Trigonal Pb4CdS2Te3 from first principles

This crystal was modelled from Pb4HgS2Te3 (R3m; itself made from PbTe by substitution) by replacing Hg by Cd.

VASP relaxed the cell in LDA, with PBE PAW potentials (S, Cd, Te, Pb_d), a 450 eV cutoff, Gaussian smearing of 0.02 eV. That geometry also served for r2SCAN+rVV10 (VASP). A copy was also relaxed with the machine-learned potential PET-OMAD-S.

Computing times, on virtual CPUs of a shared server
Method | k-points | One run
LDA (VASP) | 7×7×7 | 4.1 min on 2 CPUs
r2SCAN+rVV10 (VASP) | 7×7×7 | 23 min on 4 CPUs
PET-OMAD-S | n/a | under 1 s on 1 CPU
One run is the wall time to compute the 10-atom cell from scratch, at fixed geometry with those k-points, plus any analysis of its bands, orbitals and charges, which differs between methods.

A machine-learned potential finds that this structure, once disturbed, distorts and gains at least 10 meV per atom. Spin-orbit coupling is left out of the properties listed below, though the crystal holds Pb and Te. The formation energy's elemental references include the S8 molecule.

data_Pb4CdS2Te3
_symmetry_space_group_name_H-M 'R3m'
_symmetry_Int_Tables_number 160
_cell_length_a 4.305
_cell_length_b 4.305
_cell_length_c 52.406
_cell_angle_alpha 90
_cell_angle_beta 90
_cell_angle_gamma 120
loop_
_atom_site_label
_atom_site_fract_x
_atom_site_fract_y
_atom_site_fract_z
S1 0 0 0.0035
S2 0 0 0.7942
Te1 0 0 0.4047
Te2 0 0 0.1951
Te3 0 0 0.6029
Cd1 0 0 0.1022
Pb1 0 0 0.7002
Pb2 0 0 0.4912
Pb3 0 0 0.899
Pb4 0 0 0.3069

Property | Method and value
Band gap (eV) | LDA gives 0.43, r2SCAN+rVV10 gives 0.73
Formation energy (eV/atom) | LDA gives −0.418, PET-OMAD-S gives −0.403
Volume per atom (Å³) | LDA gives 28.03, PET-OMAD-S gives 28.80
Bulk modulus (GPa) | PET-OMAD-S gives 49

In LDA the gap is indirect; the valence edge is mainly Te p and Pb s.

At 0 K, PET-OMAD-S finds no imaginary vibration in a supercell of 40 atoms.